Relaxed structures: Ni

Films of Ni with (311) faces were cut to different thicknesses. Each has the bulk's composition, and bare surfaces. The in-plane lattice was held at the bulk's, and all atoms relaxed.

The (311) surface of Ni (Fm-3m), 5.2 Å film, spin-polarized, relaxed in LDA (VASP):
5
Lattice="4.1958 0 0 -0.6993 2.3193 0 0 0 17.1326" pbc="T T F"
Ni 1.42 1.693 6.607
Ni 3.515 1.06 7.502
Ni 1.399 0.422 8.566
Ni 2.778 2.103 9.631
Ni 0.678 1.47 10.526

The (311) surface of Ni (Fm-3m), 8.3 Å film, spin-polarized, relaxed in LDA (VASP):
8
Lattice="4.1958 0 0 -0.6993 2.3193 0 0 0 20.232" pbc="T T F"
Ni 1.422 1.694 6.631
Ni 3.52 1.061 7.486
Ni 1.387 0.418 8.596
Ni 2.799 2.109 9.584
Ni 0.697 1.475 10.648
Ni 2.809 0.847 11.636
Ni 0.676 0.204 12.746
Ni 2.074 1.89 13.601

The (311) surface of Ni (Fm-3m), 11.4 Å film, spin-polarized, relaxed in LDA (VASP):
11
Lattice="4.1958 0 0 -0.6993 2.3193 0 0 0 23.3315" pbc="T T F"
Ni 1.421 1.694 6.619
Ni 3.517 1.061 7.492
Ni 1.388 0.419 8.584
Ni 2.795 2.108 9.594
Ni 0.696 1.475 10.634
Ni 2.797 0.843 11.666
Ni 0.703 0.212 12.698
Ni 2.1 1.898 13.737
Ni 0.011 1.268 14.748
Ni 2.077 0.626 15.839
Ni 3.474 2.312 16.712

The (311) surface of Ni (Fm-3m), 14.5 Å film, spin-polarized, relaxed in LDA (VASP):
14
Lattice="4.1958 0 0 -0.6993 2.3193 0 0 0 26.4309" pbc="T T F"
Ni 1.422 1.694 6.623
Ni 3.519 1.061 7.491
Ni 1.388 0.418 8.588
Ni 2.796 2.108 9.591
Ni 0.696 1.475 10.64
Ni 2.798 0.844 11.659
Ni 0.699 0.211 12.706
Ni 2.098 1.898 13.725
Ni -0.001 1.265 14.772
Ni 2.101 0.633 15.791
Ni 0.001 0 16.84
Ni 1.409 1.69 17.843
Ni 3.474 1.047 18.94
Ni 1.375 0.414 19.808
